Relaxed structures: CaIr2SiGe

Films of CaIr2SiGe with (100) faces were cut to different thicknesses. Each has the bulk's composition, and bare surfaces. Indices refer to the conventional cell of the ordered crystal (P4/nmm). The in-plane lattice was held at the bulk's, and all atoms relaxed.

The (100) surface of CaIr2SiGe (P4/nmm), 4.1 Å film, relaxed in r2SCAN:
10
Lattice="4.1709 0 0 0 9.9137 0 0 0 15.0724" pbc="T T F"
Ge 2.085 4.853 6.445
Ca 0 7.533 6.522
Ir 2.085 0.213 6.635
Si 0 1.246 6.569
Ir 0 3.611 6.6
Ir 0 9.701 8.437
Ir 2.085 6.303 8.472
Si 2.085 8.668 8.503
Ca 2.085 2.381 8.55
Ge 0 5.061 8.627

The (100) surface of CaIr2SiGe (P4/nmm), 4.1 Å film, relaxed in PBEsol:
10
Lattice="4.1442 0 0 0 9.9345 0 0 0 15.0724" pbc="T T F"
Si 0 1.239 6.541
Ge 2.072 4.846 6.462
Ir 2.072 0.188 6.632
Ir 0 3.601 6.615
Ca 0 7.581 6.556
Ir 0 9.747 8.44
Ca 2.072 2.354 8.517
Ir 2.072 6.334 8.458
Si 2.072 8.695 8.531
Ge 0 5.089 8.611

The (100) surface of CaIr2SiGe (P4/nmm), 6.2 Å film, relaxed in r2SCAN:
15
Lattice="4.1709 0 0 0 9.9137 0 0 0 17.1447" pbc="T T F"
Ge 2.085 4.88 6.401
Si 0 1.213 6.484
Ir 0 3.593 6.453
Ca 0 7.533 6.558
Ir 2.085 0.141 6.685
Ca 2.085 2.481 8.572
Ge 0 4.845 8.572
Ir 2.085 6.24 8.572
Si 2.085 8.658 8.572
Ir 0 9.872 8.572
Ir 2.085 0.141 10.46
Ca 0 7.533 10.587
Si 0 1.213 10.661
Ir 0 3.593 10.692
Ge 2.085 4.88 10.744

The (100) surface of CaIr2SiGe (P4/nmm), 6.2 Å film, relaxed in PBEsol:
15
Lattice="4.1442 0 0 0 9.9345 0 0 0 17.1447" pbc="T T F"
Ge 2.072 4.886 6.415
Si 0 1.223 6.486
Ir 0 3.594 6.463
Ca 0 7.563 6.59
Ir 2.072 0.136 6.693
Ca 2.072 2.481 8.572
Ge 0 4.855 8.572
Ir 2.072 6.258 8.572
Si 2.072 8.666 8.572
Ir 0 9.895 8.572
Ir 2.072 0.136 10.452
Ca 0 7.563 10.555
Si 0 1.223 10.659
Ir 0 3.594 10.681
Ge 2.072 4.886 10.73

The (100) surface of CaIr2SiGe (P4/nmm), 8.3 Å film, relaxed in r2SCAN:
20
Lattice="4.1709 0 0 0 9.9137 0 0 0 19.2171" pbc="T T F"
Ge 2.085 4.849 6.253
Ir 0 3.548 6.356
Ca 0 7.509 6.53
Si 0 1.207 6.554
Ir 2.085 0.148 6.749
Ge 0 4.819 8.466
Ir 2.085 6.208 8.464
Ca 2.085 2.535 8.56
Si 2.085 8.608 8.585
Ir 0 9.874 8.638
Ir 2.085 0.04 10.579
Si 0 1.306 10.632
Ca 0 7.379 10.657
Ir 0 3.705 10.753
Ge 2.085 5.095 10.751
Ir 0 9.765 12.468
Ca 2.085 2.405 12.687
Si 2.085 8.707 12.663
Ir 2.085 6.365 12.862
Ge 0 5.064 12.964

The (100) surface of CaIr2SiGe (P4/nmm), 8.3 Å film, relaxed in PBEsol:
20
Lattice="4.1442 0 0 0 9.9345 0 0 0 19.2171" pbc="T T F"
Ge 2.072 4.855 6.276
Ir 0 3.554 6.382
Si 0 1.216 6.564
Ca 0 7.543 6.569
Ir 2.072 0.14 6.761
Ge 0 4.829 8.484
Ir 2.072 6.227 8.465
Ca 2.072 2.532 8.564
Si 2.072 8.618 8.596
Ir 0 9.893 8.642
Ir 2.072 0.042 10.575
Si 0 1.317 10.621
Ge 2.072 5.106 10.733
Ca 0 7.402 10.653
Ir 0 3.708 10.752
Ir 0 9.794 12.456
Ca 2.072 2.391 12.649
Si 2.072 8.719 12.654
Ir 2.072 6.38 12.835
Ge 0 5.079 12.941

The (100) surface of CaIr2SiGe (P4/nmm), 8.3 Å film, relaxed in r2SCAN+D3(BJ)-ATM:
20
Lattice="4.1592 0 0 0 9.8905 0 0 0 19.2171" pbc="T T F"
Ge 2.08 4.844 6.258
Ir 0 3.54 6.358
Ca 0 7.489 6.534
Si 0 1.204 6.558
Ir 2.08 0.142 6.751
Ge 0 4.806 8.468
Ir 2.08 6.194 8.469
Ca 2.08 2.528 8.563
Si 2.08 8.584 8.589
Ir 0 9.85 8.64
Ir 2.08 0.041 10.577
Si 0 1.306 10.628
Ir 0 3.696 10.748
Ge 2.08 5.084 10.749
Ca 0 7.362 10.654
Ir 0 9.748 12.466
Ca 2.08 2.401 12.683
Si 2.08 8.686 12.659
Ir 2.08 6.35 12.859
Ge 0 5.047 12.959
